Relaxed structures: Hf2Zr2CN3

In Hf2Zr2CN3, one Zr atom in 8 was replaced by Sn, Ta or W. All runs used one cell of 32 atoms, in which the atoms and the lattice relaxed.

Sn substituting for Zr in Hf2Zr2CN3 (R-3m), 1 in 8, relaxed in r2SCAN (VASP):
{"group": "R3m", "cell": {"a": 6.517, "c": 31.963}, "sites": [["C", "3a", 0, 0, 0.4999], ["C", "9b", 0.0008, 0.5004, 0.5004], ["Hf", "3a", 0, 0, 0.1278], ["Hf", "3a", 0, 0, 0.8747], ["Hf", "9b", 0.1668, 0.3336, 0.2077], ["Hf", "9b", 0.1674, 0.3349, 0.4596], ["N", "3a", 0, 0, 0.2497], ["N", "3a", 0, 0, 0.7507], ["N", "3a", 0, 0, 0.9999], ["N", "9b", 0.0139, 0.507, 0.7522], ["N", "9b", 0.1668, 0.3337, 0.5826], ["N", "9b", 0.1738, 0.3476, 0.3311], ["Sn", "3a", 0, 0, 0.3763], ["Zr", "3a", 0, 0, 0.6218], ["Zr", "9b", 0.005, 0.5025, 0.6252], ["Zr", "9b", 0.1683, 0.3366, 0.7076]]}

Sn substituting for Zr in Hf2Zr2CN3 (R-3m), 1 in 8, relaxed in PBEsol (VASP):
{"group": "R3m", "cell": {"a": 6.476, "c": 31.711}, "sites": [["C", "3a", 0, 0, 0.5001], ["C", "9b", 0.167, 0.334, 0.8331], ["Hf", "3a", 0, 0, 0.1251], ["Hf", "3a", 0, 0, 0.8723], ["Hf", "9b", 0.0003, 0.5002, 0.1254], ["Hf", "9b", 0.0016, 0.5008, 0.874], ["N", "3a", 0, 0, 0.0001], ["N", "3a", 0, 0, 0.2495], ["N", "3a", 0, 0, 0.7502], ["N", "9b", 0.0003, 0.5002, 0.7506], ["N", "9b", 0.011, 0.5055, 0.0017], ["N", "9b", 0.1731, 0.3463, 0.5815], ["Sn", "3a", 0, 0, 0.6239], ["Zr", "3a", 0, 0, 0.378], ["Zr", "9b", 0.0019, 0.5009, 0.6256], ["Zr", "9b", 0.1686, 0.3372, 0.7083]]}

Ta substituting for Zr in Hf2Zr2CN3 (R-3m), 1 in 8, relaxed in r2SCAN (VASP):
{"group": "R3m", "cell": {"a": 6.467, "c": 31.618}, "sites": [["C", "3a", 0, 0, 0.5001], ["C", "9b", 0.0005, 0.5003, 0.5003], ["Hf", "3a", 0, 0, 0.1257], ["Hf", "3a", 0, 0, 0.8741], ["Hf", "9b", 0.1668, 0.3336, 0.459], ["Hf", "9b", 0.1672, 0.3344, 0.2081], ["N", "3a", 0, 0, 0.2496], ["N", "3a", 0, 0, 0.7505], ["N", "3a", 0, 0, 0.9999], ["N", "9b", 0.0061, 0.5031, 0.2504], ["N", "9b", 0.167, 0.334, 0.3324], ["N", "9b", 0.1671, 0.3342, 0.0835], ["Ta", "3a", 0, 0, 0.6277], ["Zr", "3a", 0, 0, 0.374], ["Zr", "9b", 0.0005, 0.5003, 0.6254], ["Zr", "9b", 0.003, 0.5015, 0.3737]]}

Ta substituting for Zr in Hf2Zr2CN3 (R-3m), 1 in 8, relaxed in PBEsol (VASP):
{"group": "R3m", "cell": {"a": 6.429, "c": 31.396}, "sites": [["C", "3a", 0, 0, 0.0001], ["C", "9b", 0.0006, 0.5003, 0.0003], ["Hf", "3a", 0, 0, 0.3747], ["Hf", "3a", 0, 0, 0.6255], ["Hf", "9b", 0.1667, 0.3334, 0.9588], ["Hf", "9b", 0.1671, 0.3341, 0.7083], ["N", "3a", 0, 0, 0.2503], ["N", "3a", 0, 0, 0.4999], ["N", "3a", 0, 0, 0.7497], ["N", "9b", 0.0067, 0.5033, 0.7505], ["N", "9b", 0.1671, 0.3342, 0.5834], ["N", "9b", 0.1685, 0.3371, 0.8324], ["Ta", "3a", 0, 0, 0.1268], ["Zr", "3a", 0, 0, 0.8738], ["Zr", "9b", 0.0002, 0.5001, 0.1255], ["Zr", "9b", 0.0016, 0.5008, 0.874]]}

W substituting for Zr in Hf2Zr2CN3 (R-3m), 1 in 8, relaxed in r2SCAN (VASP):
{"group": "R3m", "cell": {"a": 6.468, "c": 31.534}, "sites": [["C", "3a", 0, 0, 0.5], ["C", "9b", 0.0002, 0.5001, 0.5003], ["Hf", "3a", 0, 0, 0.1257], ["Hf", "3a", 0, 0, 0.8733], ["Hf", "9b", 0.1671, 0.3342, 0.4591], ["Hf", "9b", 0.1676, 0.3352, 0.2083], ["N", "3a", 0, 0, 0.2497], ["N", "3a", 0, 0, 0.7501], ["N", "3a", 0, 0, 0.9996], ["N", "9b", 0.0053, 0.5027, 0.2507], ["N", "9b", 0.0108, 0.5054, 0.9995], ["N", "9b", 0.1673, 0.3345, 0.0829], ["W", "3a", 0, 0, 0.631], ["Zr", "3a", 0, 0, 0.3755], ["Zr", "9b", 0.0012, 0.5006, 0.6248], ["Zr", "9b", 0.0067, 0.5033, 0.3726]]}

W substituting for Zr in Hf2Zr2CN3 (R-3m), 1 in 8, relaxed in PBEsol (VASP):
{"group": "R3m", "cell": {"a": 6.423, "c": 31.348}, "sites": [["C", "3a", 0, 0, 0.5001], ["C", "9b", 0.0004, 0.5002, 0.5004], ["Hf", "3a", 0, 0, 0.1255], ["Hf", "3a", 0, 0, 0.874], ["Hf", "9b", 0.1668, 0.3337, 0.4588], ["Hf", "9b", 0.1675, 0.335, 0.2085], ["N", "3a", 0, 0, 0.2498], ["N", "3a", 0, 0, 0.7501], ["N", "3a", 0, 0, 0.9996], ["N", "9b", 0.0034, 0.5017, 0.9993], ["N", "9b", 0.0061, 0.5031, 0.2508], ["N", "9b", 0.1671, 0.3343, 0.083], ["W", "3a", 0, 0, 0.6286], ["Zr", "3a", 0, 0, 0.3748], ["Zr", "9b", 0.0007, 0.5004, 0.6252], ["Zr", "9b", 0.0039, 0.502, 0.3732]]}
